LiYBr4 (P2/m)

LiYBr4 was built from LiYI4 (P2/m) by replacing I by Br.

Method
Structure relaxed by HSE06+D3 in the program VASP. Also run on that structure: r2SCAN (GPAW). Relaxed separately: r2SCAN+D3(BJ) (VASP) and the machine-learned potential PET-OMAD-S+D3(BJ).

Computing times, on virtual CPUs of a shared Intel Xeon server
Method | k-points | One run
HSE06+D3 (VASP) | 3×4×3 | not given
r2SCAN+D3(BJ) (VASP) | 4×6×4 | not given
r2SCAN (GPAW) | 4×6×4 | 92 s on 4 CPUs
TASK (VASP) | 4×6×4 | not given
HSEsol (VASP) | 2×4×2 | not given
HSE06+BSE (VASP) | 5×8×5 | not given
PET-OMAD-S+D3(BJ) | n/a | under 1 s on 1 CPU
One run is the wall time to compute the 6-atom cell from scratch, at fixed geometry with those k-points, plus any analysis of its bands, orbitals and charges, which differs between methods. Semilocal runs correct the energies, forces and stresses of HSE06+D3 (VASP) for a coarse k-mesh, and a single run's time leaves them out. The time of a method with +BSE in its name includes its semilocal bands and screening, but not the run whose gap it borrows.

The formation energy's elemental references include the Br2 molecule. HSE06+D3 (VASP): In tests on layered crystals, this functional mostly had a layer's own lattice within 1%, but put the layers 2 to 3% too far apart. The HSE06+D3 k-mesh is coarse, which can put its gap about 0.05 eV off. A review of the runs doubts the band gap from HSE06+D3 (VASP) and HSEsol (VASP), as a threshold in the analysis may have set a very small gap to zero, or decided whether a gap counts as direct.

Structure
{"space_group": "P2/m (No. 10)", "abc_angstrom": [6.811, 4.074, 6.918], "angles": [90, 108.22, 90], "sites": [["Li", "1a", 0, 0, 0], ["Y", "1f", 0, 0.5, 0.5], ["Br", "2m", 0.2477, 0, 0.7367], ["Br", "2n", 0.225, 0.5, 0.2337]]}

Li has 6 Br at 2.75 to 2.84 Å; Y has 6 Br at 2.74 to 2.82 Å.

Properties
Property | Method and value
Band gap (eV) | HSE06+D3 gives 4.32, r2SCAN+D3(BJ) gives 3.43, r2SCAN gives 3.56
Formation energy (eV/atom) | r2SCAN+D3(BJ) gives −2.204, PET-OMAD-S+D3(BJ) gives −2.023
Volume per atom (Å³) | HSE06+D3 gives 30.39, r2SCAN+D3(BJ) gives 29.10, PET-OMAD-S+D3(BJ) gives 26.80
Bulk modulus (GPa) | PET-OMAD-S+D3(BJ) gives 20

In HSE06+D3 the gap is direct; the valence edge is mainly Br p; the conduction edge is mainly Y d. Excitons were added by the Bethe-Salpeter equation (HSE06+BSE, in VASP), on PBEsol bands moved rigidly to the gap of HSE06+D3. In tests, such excitons' binding energies lay up to 35% above those of published calculations. The ions are held still. In a polar crystal their screening weakens the real binding, at times severalfold if it is well under 1 eV. The equation's k-mesh and limited bands can put its refractive index 5% off, or 10% near the absorption edge. HSE06's gap is often 1 to 3 eV too narrow in a wide-gap crystal, and about 1 eV in a thin film, which puts the excitons too low by as much, and an index up to 15% too high. In HSE06+BSE, the lowest direct exciton's binding energy is 0.80 eV and the mean refractive index at 589 nm is 2.02. The binding energy counts from the smallest direct gap, and that exciton is dark or weak.

Stability
At 0 K, PET-OMAD-S+D3(BJ) finds no imaginary vibration in a supercell of 48 atoms.